Relaxed structures: SnGe2Se2Te

Films of SnGe2Se2Te with (110) faces were cut to different thicknesses. Each has the bulk's composition, and bare surfaces. Indices refer to the conventional cell of the ordered crystal (Cmc21). The in-plane lattice was held at the bulk's, and all atoms relaxed.

The (110) surface of SnGe2Se2Te (Cmc21), 5.7 Å film, relaxed in HSE06:
12
Lattice="6.1579 0 0 0 9.425 0 0 0 17.4221" pbc="T T F"
Ge 3.376 4.825 6.698
Se 5.953 4.761 6.845
Te 3.036 7.567 7.123
Sn 0.015 7.471 7.36
Ge 3.346 1.472 8.288
Se 5.954 1.399 8.401
Se 2.875 3.957 9.021
Ge 0.267 3.884 9.134
Sn 3.094 7.31 10.062
Te 6.115 7.214 10.299
Se 2.874 0.595 10.577
Ge 0.297 0.532 10.724

The (110) surface of SnGe2Se2Te (Cmc21), 5.7 Å film, relaxed in PBEsol:
12
Lattice="6.0154 0 0 0 9.2114 0 0 0 17.4221" pbc="T T F"
Se 5.83 4.706 6.74
Ge 3.267 4.807 6.747
Te 2.992 7.612 7.105
Sn 0.011 7.435 7.417
Se 5.832 1.251 8.336
Ge 3.246 1.323 8.362
Ge 0.239 3.912 9.061
Se 2.824 3.984 9.086
Sn 3.019 7.011 10.005
Te 6 6.835 10.317
Ge 0.259 0.428 10.675
Se 2.822 0.529 10.682

The (110) surface of SnGe2Se2Te (Cmc21), 5.7 Å film, relaxed in r2SCAN:
12
Lattice="6.1654 0 0 0 9.426 0 0 0 17.4221" pbc="T T F"
Ge 3.384 4.813 6.698
Se 5.957 4.757 6.857
Te 3.037 7.557 7.116
Sn 0.015 7.468 7.359
Ge 3.355 1.482 8.277
Se 5.957 1.403 8.396
Se 2.874 3.954 9.026
Ge 0.273 3.875 9.145
Sn 3.097 7.315 10.063
Te 6.12 7.226 10.306
Se 2.875 0.6 10.565
Ge 0.302 0.544 10.725

The (110) surface of SnGe2Se2Te (Cmc21), 17.1 Å film, relaxed in HSE06:
36
Lattice="6.1579 0 0 0 9.425 0 0 0 28.8547" pbc="T T F"
Ge 3.368 4.521 6.424
Se 5.952 4.434 6.505
Te 3.033 7.263 6.715
Sn 0.031 7.129 6.909
Ge 3.37 1.195 8.164
Se 5.953 1.138 8.291
Se 2.882 3.734 8.815
Ge 0.251 3.673 8.869
Sn 3.082 6.933 9.74
Te 6.113 6.86 9.894
Se 2.882 0.262 10.448
Ge 0.297 0.199 10.593
Ge 3.372 2.986 12.321
Se 5.943 2.93 12.36
Te 3.043 5.814 12.865
Sn 0 5.733 12.993
Ge 3.382 8.611 14.166
Se 5.927 8.612 14.211
Se 2.848 2.101 14.644
Ge 0.303 2.101 14.689
Sn 3.079 4.98 15.862
Te 6.122 4.898 15.99
Ge 0.293 7.727 16.533
Se 2.864 7.783 16.495
Ge 3.376 1.088 18.262
Se 5.961 1.025 18.406
Te 3.034 3.853 18.961
Sn 0.003 3.78 19.115
Ge 3.33 7.04 19.986
Se 5.961 6.978 20.04
Se 2.874 0.149 20.564
Ge 0.291 0.093 20.69
Sn 3.11 3.583 21.945
Te 6.112 3.45 22.139
Se 2.873 6.279 22.35
Ge 0.289 6.191 22.431

The (110) surface of SnGe2Se2Te (Cmc21), 17.1 Å film, relaxed in PBEsol:
36
Lattice="6.0154 0 0 0 9.2114 0 0 0 28.8547" pbc="T T F"
Se 5.828 4.595 6.676
Ge 3.284 4.726 6.718
Te 2.989 7.516 7.005
Sn 0.019 7.333 7.161
Ge 3.292 1.157 8.52
Se 5.847 1.16 8.508
Ge 0.207 3.801 9.059
Se 2.845 3.874 9.115
Sn 2.992 6.753 9.99
Te 5.962 6.733 10.084
Ge 0.24 0.336 10.893
Se 2.865 0.354 10.892
Ge 3.257 2.869 12.28
Se 5.85 2.859 12.252
Te 2.958 5.742 12.913
Sn 6.007 5.682 13.006
Se 5.84 8.479 14.148
Ge 3.252 8.489 14.196
Ge 0.245 1.981 14.658
Se 2.832 1.991 14.707
Sn 2.999 4.788 15.849
Te 5.965 4.728 15.942
Ge 0.249 7.601 16.575
Se 2.842 7.611 16.603
Ge 3.248 0.923 17.961
Se 5.873 0.905 17.963
Te 2.954 3.737 18.771
Sn 6 3.717 18.865
Se 5.853 6.596 19.739
Ge 3.214 6.669 19.796
Ge 0.284 0.102 20.335
Se 2.839 0.098 20.347
Sn 3.027 3.137 21.693
Te 5.997 2.953 21.85
Ge 0.276 5.744 22.137
Se 2.82 5.875 22.178

The (110) surface of SnGe2Se2Te (Cmc21), 17.1 Å film, relaxed in r2SCAN:
36
Lattice="6.1654 0 0 0 9.426 0 0 0 28.8547" pbc="T T F"
Ge 3.378 4.493 6.443
Se 5.956 4.417 6.536
Te 3.031 7.236 6.716
Sn 0.033 7.117 6.906
Ge 3.383 1.19 8.198
Se 5.957 1.134 8.332
Se 2.883 3.722 8.848
Ge 0.259 3.661 8.905
Sn 3.087 6.923 9.762
Te 6.118 6.861 9.907
Se 2.887 0.249 10.485
Ge 0.305 0.19 10.635
Ge 3.379 2.982 12.328
Se 5.941 2.931 12.374
Te 3.042 5.819 12.859
Sn 0.001 5.746 12.977
Ge 3.386 8.612 14.147
Se 5.925 8.61 14.197
Ge 0.304 2.102 14.708
Se 2.843 2.104 14.658
Sn 3.084 4.968 15.877
Te 6.125 4.895 15.996
Ge 0.297 7.731 16.527
Se 2.859 7.783 16.481
Ge 3.388 1.097 18.219
Se 5.97 1.038 18.37
Te 3.035 3.853 18.947
Sn 0.005 3.791 19.093
Se 5.965 6.991 20.007
Ge 3.341 7.052 19.95
Se 2.875 0.154 20.523
Ge 0.3 0.098 20.657
Sn 3.115 3.597 21.949
Te 6.114 3.478 22.139
Se 2.873 6.297 22.319
Ge 0.295 6.221 22.412
